Tetragonal VMn7CN from first principles

This crystal was derived from VMn7N2 (P4/mmm; itself made from Mn4N by substitution) by replacing 50% of the N by C in an ordered pattern.

Method
Structure relaxed by LDA in a DFT program. Relaxed separately: the machine-learned potential MACE-MPA-0.

Computing times, on virtual CPUs of a shared Intel Xeon (Granite Rapids) server
Method | k-points | One run
LDA | 7×7×9 | 1.7 min on 4 CPUs
r2SCAN | 7×7×9 | 3.3 min on 2 CPUs
MACE-MPA-0 | n/a | under 1 s on 1 CPU
One run is the wall time to compute the 10-atom cell from scratch, at fixed geometry with those k-points, plus any analysis of its bands, orbitals and charges, which differs between methods.

The formation energy's elemental references include diamond-cubic C and antiferromagnetic fcc Mn. Bulk VMn7CN was computed with parallel spins. At its relaxed geometry under LDA, the lower of two antiparallel starts ends about 40 meV per magnetic atom higher, and no other order was tried.

Structure
The crystal is tetragonal (P4/mmm). Its primitive cell in JSON:
{"lattice_angstrom": [[5.1609, 0.0, 0.0], [0.0, 5.1609, 0.0], [0.0, 0.0, 3.7628]], "species": ["C", "N", "V", "Mn", "Mn", "Mn", "Mn", "Mn", "Mn", "Mn"], "fractional": [[0.0, 0.0, 0.5], [0.5, 0.5, 0.5], [0.0, 0.0, 0.0], [0.0, 0.5, 0.0], [0.7464, 0.7464, 0.5], [0.2536, 0.7464, 0.5], [0.5, 0.0, 0.0], [0.2536, 0.2536, 0.5], [0.5, 0.5, 0.0], [0.7464, 0.2536, 0.5]]}

Properties
Property | Method and value
Formation energy (eV/atom) | MACE-MPA-0 gives −0.157
Volume per atom (Å³) | MACE-MPA-0 gives 10.94
Bulk modulus (GPa) | MACE-MPA-0 gives 135

Stability
At 0 K, MACE-MPA-0 finds a vibration that is very soft or unstable. Its LDA energy of mixing from VMn7N2 and VMn7C2 in the P4/mmm structure is +14 meV/atom.